Relaxed structures: NiCo2Ge2

In NiCo2Ge2, every Ge atom was replaced by Si or Sn. Each began in the structure of NiCo2Ge2, and the atoms and the lattice relaxed within its symmetry.

NiCo2Ge2 (P3m1), relaxed in r2SCAN (our DFT code):
{"group": "P3m1", "cell": {"a": 3.868, "c": 4.848}, "sites": [["Co", "1a", 0, 0, 0.2532], ["Co", "1b", "1/3", "2/3", 0.5093], ["Ge", "1b", "1/3", "2/3", 0.0039], ["Ge", "1c", "2/3", "1/3", 0.4755], ["Ni", "1a", 0, 0, 0.7581]]}

NiCo2Ge2 (P3m1), relaxed in PBEsol (our DFT code):
{"group": "P3m1", "cell": {"a": 3.86, "c": 4.833}, "sites": [["Co", "1a", 0, 0, 0.2526], ["Co", "1b", "1/3", "2/3", 0.5097], ["Ge", "1b", "1/3", "2/3", 0.0042], ["Ge", "1c", "2/3", "1/3", 0.4753], ["Ni", "1a", 0, 0, 0.7581]]}

NiCo2Ge2 (P3m1), relaxed in r2SCAN+rVV10 (VASP):
{"group": "P3m1", "cell": {"a": 3.858, "c": 4.833}, "sites": [["Co", "1a", 0, 0, 0.2527], ["Co", "1b", "1/3", "2/3", 0.51], ["Ge", "1b", "1/3", "2/3", 0.0043], ["Ge", "1c", "2/3", "1/3", 0.4745], ["Ni", "1a", 0, 0, 0.7583]]}

NiCo2Ge2 (P3m1), relaxed in OFR2 (VASP):
{"group": "P3m1", "cell": {"a": 3.857, "c": 4.832}, "sites": [["Co", "1a", 0, 0, 0.2527], ["Co", "1b", "1/3", "2/3", 0.5101], ["Ge", "1b", "1/3", "2/3", 0.0044], ["Ge", "1c", "2/3", "1/3", 0.4744], ["Ni", "1a", 0, 0, 0.7585]]}

NiCo2Ge2 (P3m1), relaxed in HSE06 (our DFT code):
{"group": "P3m1", "cell": {"a": 3.849, "c": 4.845}, "sites": [["Co", "1a", 0, 0, 0.2612], ["Co", "1b", "1/3", "2/3", 0.4987], ["Ge", "1b", "1/3", "2/3", 0.9991], ["Ge", "1c", "2/3", "1/3", 0.4817], ["Ni", "1a", 0, 0, 0.7592]]}

NiCo2Ge2 (P3m1), relaxed in HSE03 (our DFT code):
{"group": "P3m1", "cell": {"a": 3.854, "c": 4.848}, "sites": [["Co", "1a", 0, 0, 0.2606], ["Co", "1b", "1/3", "2/3", 0.4999], ["Ge", "1b", "1/3", "2/3", 0.9998], ["Ge", "1c", "2/3", "1/3", 0.4809], ["Ni", "1a", 0, 0, 0.7588]]}

NiCo2Si2 (P3m1), relaxed in r2SCAN (our DFT code):
{"group": "P3m1", "cell": {"a": 3.751, "c": 4.744}, "sites": [["Co", "1a", 0, 0, 0.2522], ["Co", "1b", "1/3", "2/3", 0.5176], ["Ni", "1a", 0, 0, 0.7603], ["Si", "1b", "1/3", "2/3", 0.0113], ["Si", "1c", "2/3", "1/3", 0.4586]]}

NiCo2Si2 (P3m1), relaxed in PBEsol (our DFT code):
{"group": "P3m1", "cell": {"a": 3.748, "c": 4.737}, "sites": [["Co", "1a", 0, 0, 0.2516], ["Co", "1b", "1/3", "2/3", 0.5153], ["Ni", "1a", 0, 0, 0.7603], ["Si", "1b", "1/3", "2/3", 0.0093], ["Si", "1c", "2/3", "1/3", 0.4635]]}

NiCo2Si2 (P3m1), relaxed in r2SCAN+rVV10 (VASP):
{"group": "P3m1", "cell": {"a": 3.745, "c": 4.736}, "sites": [["Co", "1a", 0, 0, 0.2517], ["Co", "1b", "1/3", "2/3", 0.5188], ["Ni", "1a", 0, 0, 0.7604], ["Si", "1b", "1/3", "2/3", 0.012], ["Si", "1c", "2/3", "1/3", 0.457]]}

NiCo2Si2 (P3m1), relaxed in OFR2 (VASP):
{"group": "P3m1", "cell": {"a": 3.747, "c": 4.736}, "sites": [["Co", "1a", 0, 0, 0.2517], ["Co", "1b", "1/3", "2/3", 0.5167], ["Ni", "1a", 0, 0, 0.7604], ["Si", "1b", "1/3", "2/3", 0.0102], ["Si", "1c", "2/3", "1/3", 0.461]]}

NiCo2Si2 (P3m1), relaxed in HSE06 (our DFT code):
{"group": "P3m1", "cell": {"a": 3.73, "c": 4.741}, "sites": [["Co", "1a", 0, 0, 0.2576], ["Co", "1b", "1/3", "2/3", 0.506], ["Ni", "1a", 0, 0, 0.7601], ["Si", "1b", "1/3", "2/3", 0.0045], ["Si", "1c", "2/3", "1/3", 0.4718]]}

NiCo2Si2 (P3m1), relaxed in HSE03 (our DFT code):
{"group": "P3m1", "cell": {"a": 3.733, "c": 4.743}, "sites": [["Co", "1a", 0, 0, 0.257], ["Co", "1b", "1/3", "2/3", 0.5079], ["Ni", "1a", 0, 0, 0.7599], ["Si", "1b", "1/3", "2/3", 0.0057], ["Si", "1c", "2/3", "1/3", 0.4696]]}

NiCo2Sn2 (P3m1), relaxed in r2SCAN (our DFT code):
{"group": "P3m1", "cell": {"a": 4.148, "c": 5.068}, "sites": [["Co", "1a", 0, 0, 0.2582], ["Co", "1b", "1/3", "2/3", 0.5035], ["Ni", "1a", 0, 0, 0.751], ["Sn", "1b", "1/3", "2/3", 0.0015], ["Sn", "1c", "2/3", "1/3", 0.4858]]}

NiCo2Sn2 (P3m1), relaxed in PBEsol (our DFT code):
{"group": "P3m1", "cell": {"a": 4.134, "c": 5.047}, "sites": [["Co", "1a", 0, 0, 0.2572], ["Co", "1b", "1/3", "2/3", 0.5046], ["Ni", "1a", 0, 0, 0.7511], ["Sn", "1b", "1/3", "2/3", 0.0021], ["Sn", "1c", "2/3", "1/3", 0.485]]}

NiCo2Sn2 (P3m1), relaxed in r2SCAN+rVV10 (VASP):
{"group": "P3m1", "cell": {"a": 4.139, "c": 5.056}, "sites": [["Co", "1a", 0, 0, 0.2577], ["Co", "1b", "1/3", "2/3", 0.5035], ["Ni", "1a", 0, 0, 0.7513], ["Sn", "1b", "1/3", "2/3", 0.0015], ["Sn", "1c", "2/3", "1/3", 0.4861]]}

NiCo2Sn2 (P3m1), relaxed in OFR2 (VASP):
{"group": "P3m1", "cell": {"a": 4.134, "c": 5.048}, "sites": [["Co", "1a", 0, 0, 0.2571], ["Co", "1b", "1/3", "2/3", 0.5045], ["Ni", "1a", 0, 0, 0.7516], ["Sn", "1b", "1/3", "2/3", 0.002], ["Sn", "1c", "2/3", "1/3", 0.4848]]}

NiCo2Sn2 (P3m1), relaxed in HSE06 (our DFT code):
{"group": "P3m1", "cell": {"a": 4.121, "c": 5.087}, "sites": [["Co", "1a", 0, 0, 0.2668], ["Co", "1b", "1/3", "2/3", 0.4895], ["Ni", "1a", 0, 0, 0.7539], ["Sn", "1b", "1/3", "2/3", 0.9949], ["Sn", "1c", "2/3", "1/3", 0.4949]]}

NiCo2Sn2 (P3m1), relaxed in HSE03 (our DFT code):
{"group": "P3m1", "cell": {"a": 4.127, "c": 5.089}, "sites": [["Co", "1a", 0, 0, 0.2665], ["Co", "1b", "1/3", "2/3", 0.4903], ["Ni", "1a", 0, 0, 0.7536], ["Sn", "1b", "1/3", "2/3", 0.9953], ["Sn", "1c", "2/3", "1/3", 0.4944]]}

NiCo2Si2 (P3m1), held on the lattice of NiCo2Ge2, relaxed in r2SCAN (our DFT code):
{"group": "P3m1", "cell": {"a": 3.868, "c": 4.848}, "sites": [["Co", "1a", 0, 0, 0.2544], ["Co", "1b", "1/3", "2/3", 0.5106], ["Ni", "1a", 0, 0, 0.7598], ["Si", "1b", "1/3", "2/3", 0.0071], ["Si", "1c", "2/3", "1/3", 0.4682]]}

NiCo2Si2 (P3m1), held on the lattice of NiCo2Ge2, relaxed in PBEsol (our DFT code):
{"group": "P3m1", "cell": {"a": 3.86, "c": 4.833}, "sites": [["Co", "1a", 0, 0, 0.2535], ["Co", "1b", "1/3", "2/3", 0.51], ["Ni", "1a", 0, 0, 0.7596], ["Si", "1b", "1/3", "2/3", 0.0064], ["Si", "1c", "2/3", "1/3", 0.4705]]}

NiCo2Si2 (P3m1), held on the lattice of NiCo2Ge2, relaxed in r2SCAN+rVV10 (VASP):
{"group": "P3m1", "cell": {"a": 3.858, "c": 4.833}, "sites": [["Co", "1a", 0, 0, 0.2539], ["Co", "1b", "1/3", "2/3", 0.5115], ["Ni", "1a", 0, 0, 0.76], ["Si", "1b", "1/3", "2/3", 0.0077], ["Si", "1c", "2/3", "1/3", 0.467]]}

NiCo2Si2 (P3m1), held on the lattice of NiCo2Ge2, relaxed in OFR2 (VASP):
{"group": "P3m1", "cell": {"a": 3.857, "c": 4.832}, "sites": [["Co", "1a", 0, 0, 0.2539], ["Co", "1b", "1/3", "2/3", 0.5107], ["Ni", "1a", 0, 0, 0.76], ["Si", "1b", "1/3", "2/3", 0.0068], ["Si", "1c", "2/3", "1/3", 0.4686]]}

NiCo2Si2 (P3m1), held on the lattice of NiCo2Ge2, relaxed in HSE06 (our DFT code):
{"group": "P3m1", "cell": {"a": 3.849, "c": 4.844}, "sites": [["Co", "1a", 0, 0, 0.262], ["Co", "1b", "1/3", "2/3", 0.4984], ["Ni", "1a", 0, 0, 0.7622], ["Si", "1b", "1/3", "2/3", 0.0006], ["Si", "1c", "2/3", "1/3", 0.4768]]}

NiCo2Si2 (P3m1), held on the lattice of NiCo2Ge2, relaxed in HSE03 (our DFT code):
{"group": "P3m1", "cell": {"a": 3.854, "c": 4.846}, "sites": [["Co", "1a", 0, 0, 0.2615], ["Co", "1b", "1/3", "2/3", 0.4995], ["Ni", "1a", 0, 0, 0.7618], ["Si", "1b", "1/3", "2/3", 0.0014], ["Si", "1c", "2/3", "1/3", 0.4759]]}
